Relaxed structures: VZn3

In VZn3, one Zn atom in 24 was replaced by Al, Ga or In. All runs used one cell of 32 atoms, in which the atoms and the lattice relaxed.

VZn3 (Pm-3m), relaxed in r2SCAN (our DFT code):
{"group": "Pm-3m", "cell": {"a": 3.781}, "sites": [["V", "1a", 0, 0, 0], ["Zn", "3c", 0, 0.5, 0.5]]}

Al substituting for Zn in VZn3 (Pm-3m), 1 in 24, relaxed in r2SCAN (our DFT code):
{"group": "P4/mmm", "cell": {"a": 7.552, "c": 7.59}, "sites": [["Al", "1a", 0, 0, 0], ["V", "4j", 0.2479, 0.2479, 0], ["V", "4k", 0.2504, 0.2504, 0.5], ["Zn", "1b", 0, 0, 0.5], ["Zn", "1c", 0.5, 0.5, 0], ["Zn", "1d", 0.5, 0.5, 0.5], ["Zn", "2e", 0, 0.5, 0.5], ["Zn", "2f", 0, 0.5, 0], ["Zn", "8s", 0, 0.2514, 0.2523], ["Zn", "8t", 0.2502, 0.5, 0.2496]]}

Al substituting for Zn in VZn3 (Pm-3m), 1 in 24, relaxed in PBE (VASP):
{"group": "P4/mmm", "cell": {"a": 7.647, "c": 7.685}, "sites": [["Al", "1a", 0, 0, 0], ["V", "4j", 0.2476, 0.2476, 0], ["V", "4k", 0.2503, 0.2503, 0.5], ["Zn", "1b", 0, 0, 0.5], ["Zn", "1c", 0.5, 0.5, 0], ["Zn", "1d", 0.5, 0.5, 0.5], ["Zn", "2e", 0, 0.5, 0.5], ["Zn", "2f", 0, 0.5, 0], ["Zn", "8s", 0, 0.2512, 0.2522], ["Zn", "8t", 0.2502, 0.5, 0.2496]]}

Al substituting for Zn in VZn3 (Pm-3m), 1 in 24, relaxed in LDA (our DFT code):
{"group": "P4/mmm", "cell": {"a": 7.424, "c": 7.456}, "sites": [["Al", "1a", 0, 0, 0], ["V", "4j", 0.2483, 0.2483, 0], ["V", "4k", 0.2505, 0.2505, 0.5], ["Zn", "1b", 0, 0, 0.5], ["Zn", "1c", 0.5, 0.5, 0], ["Zn", "1d", 0.5, 0.5, 0.5], ["Zn", "2e", 0, 0.5, 0.5], ["Zn", "2f", 0, 0.5, 0], ["Zn", "8s", 0, 0.2518, 0.2525], ["Zn", "8t", 0.2504, 0.5, 0.2497]]}

Ga substituting for Zn in VZn3 (Pm-3m), 1 in 24, relaxed in r2SCAN (our DFT code):
{"group": "P4/mmm", "cell": {"a": 7.547, "c": 7.598}, "sites": [["Ga", "1a", 0, 0, 0], ["V", "4j", 0.2465, 0.2465, 0], ["V", "4k", 0.2506, 0.2506, 0.5], ["Zn", "1b", 0, 0, 0.5], ["Zn", "1c", 0.5, 0.5, 0], ["Zn", "1d", 0.5, 0.5, 0.5], ["Zn", "2e", 0, 0.5, 0.5], ["Zn", "2f", 0, 0.5, 0], ["Zn", "8s", 0, 0.2523, 0.2536], ["Zn", "8t", 0.2505, 0.5, 0.2489]]}

Ga substituting for Zn in VZn3 (Pm-3m), 1 in 24, relaxed in PBE (VASP):
{"group": "P4/mmm", "cell": {"a": 7.642, "c": 7.695}, "sites": [["Ga", "1a", 0, 0, 0], ["V", "4j", 0.2463, 0.2463, 0], ["V", "4k", 0.2506, 0.2506, 0.5], ["Zn", "1b", 0, 0, 0.5], ["Zn", "1c", 0.5, 0.5, 0], ["Zn", "1d", 0.5, 0.5, 0.5], ["Zn", "2e", 0, 0.5, 0.5], ["Zn", "2f", 0, 0.5, 0], ["Zn", "8s", 0, 0.2522, 0.2536], ["Zn", "8t", 0.2505, 0.5, 0.249]]}

Ga substituting for Zn in VZn3 (Pm-3m), 1 in 24, relaxed in LDA (our DFT code):
{"group": "P4/mmm", "cell": {"a": 7.416, "c": 7.465}, "sites": [["Ga", "1a", 0, 0, 0], ["V", "4j", 0.2467, 0.2467, 0], ["V", "4k", 0.2507, 0.2507, 0.5], ["Zn", "1b", 0, 0, 0.5], ["Zn", "1c", 0.5, 0.5, 0], ["Zn", "1d", 0.5, 0.5, 0.5], ["Zn", "2e", 0, 0.5, 0.5], ["Zn", "2f", 0, 0.5, 0], ["Zn", "8s", 0, 0.2524, 0.2536], ["Zn", "8t", 0.2506, 0.5, 0.2489]]}

In substituting for Zn in VZn3 (Pm-3m), 1 in 24, relaxed in r2SCAN (our DFT code):
{"group": "P4/mmm", "cell": {"a": 7.606, "c": 7.607}, "sites": [["In", "1a", 0, 0, 0], ["V", "4j", 0.2534, 0.2534, 0], ["V", "4k", 0.2509, 0.2509, 0.5], ["Zn", "1b", 0, 0, 0.5], ["Zn", "1c", 0.5, 0.5, 0], ["Zn", "1d", 0.5, 0.5, 0.5], ["Zn", "2e", 0, 0.5, 0.5], ["Zn", "2f", 0, 0.5, 0], ["Zn", "8s", 0, 0.257, 0.2561], ["Zn", "8t", 0.2514, 0.5, 0.2506]]}

In substituting for Zn in VZn3 (Pm-3m), 1 in 24, relaxed in PBE (VASP):
{"group": "P4/mmm", "cell": {"a": 7.701, "c": 7.705}, "sites": [["In", "1a", 0, 0, 0], ["V", "4j", 0.2533, 0.2533, 0], ["V", "4k", 0.251, 0.251, 0.5], ["Zn", "1b", 0, 0, 0.5], ["Zn", "1c", 0.5, 0.5, 0], ["Zn", "1d", 0.5, 0.5, 0.5], ["Zn", "2e", 0, 0.5, 0.5], ["Zn", "2f", 0, 0.5, 0], ["Zn", "8s", 0, 0.2568, 0.2561], ["Zn", "8t", 0.2514, 0.5, 0.2505]]}

In substituting for Zn in VZn3 (Pm-3m), 1 in 24, relaxed in LDA (our DFT code):
{"group": "P4/mmm", "cell": {"a": 7.473, "c": 7.472}, "sites": [["In", "1a", 0, 0, 0], ["V", "4j", 0.2536, 0.2536, 0], ["V", "4k", 0.251, 0.251, 0.5], ["Zn", "1b", 0, 0, 0.5], ["Zn", "1c", 0.5, 0.5, 0], ["Zn", "1d", 0.5, 0.5, 0.5], ["Zn", "2e", 0, 0.5, 0.5], ["Zn", "2f", 0, 0.5, 0], ["Zn", "8s", 0, 0.2572, 0.2559], ["Zn", "8t", 0.2515, 0.5, 0.2507]]}
